Monoclinic GaB3N2Sb2 from first principles

This crystal was modelled from GaAl3N2Sb2 (Pm; itself made from AlSb by substitution) by replacing Al by B.

How was it computed?
The geometry is from rev-vdW-DF2 (VASP, 520 eV cutoff) under symmetry constraints.

Computing times, on virtual CPUs of a shared Intel Xeon server
Method | k-points | One run
rev-vdW-DF2 (VASP) | 8×13×5 | 1.9 min on 2 CPUs
r2SCAN+rVV10 (VASP) | 8×13×5 | 2.4 min on 6 CPUs
MVS (VASP) | 8×13×5 | 2.7 min on 2 CPUs
sX-LDA (VASP) | 4×7×3 | 11 min on 16 CPUs
HSE06 (VASP) | 4×7×3 | 5.9 min on 16 CPUs
One run is the wall time to compute the 8-atom cell from scratch, at fixed geometry with those k-points, plus any analysis of its bands, orbitals and charges, which differs between methods.

A machine-learned potential finds that this structure, once disturbed, distorts and gains at least 211 meV per atom. The density of states is a broadened average over interpolated bands, and can be 20% or more from the value at the Fermi level itself.

Where are the atoms?
The crystal is monoclinic (Pm). Its primitive cell in extended XYZ format, in Å:
8
Lattice="4.7208 0 0.0082 0 2.9058 0 0.0391 0 8.4567" pbc="T T T"
N 4.051 1.453 2.641
N 2.038 0 1.85
B 2.526 1.453 2.552
B 2.288 0 0.383
B 4.296 1.453 4.062
Ga 0.086 0 1.545
Sb 4.201 0 7.48
Sb 1.876 1.453 4.895

What does the calculation predict?
Formation energy (eV/atom): rev-vdW-DF2 gives 0.260
Volume per atom (Å³): rev-vdW-DF2 gives 14.50
Density of states at E_F (states/eV per atom): rev-vdW-DF2 gives 0.26

It has no band gap in rev-vdW-DF2, and the states at the Fermi level are mainly B p and Sb p.

What is known of its stability?
In rev-vdW-DF2 it is unstable against its elements.